Relaxed structures: ScHf2V

In ScHf2V, every Hf atom was replaced by Ti, Zr or Ta. Each began in the structure of ScHf2V, and the atoms and the lattice relaxed within its symmetry.

ScTi2V (Pmm2), held on the lattice of ScHf2V, spin-polarized, relaxed in PBE:
{"group": "Pmm2", "cell": {"a": 3.215, "b": 4.784, "c": 5.38}, "sites": [["Sc", "1c", 0.5, 0, 0.5052], ["Ti", "1b", 0, 0.5, 0.6917], ["Ti", "1d", 0.5, 0.5, 0.136], ["V", "1a", 0, 0, 0.0005]]}
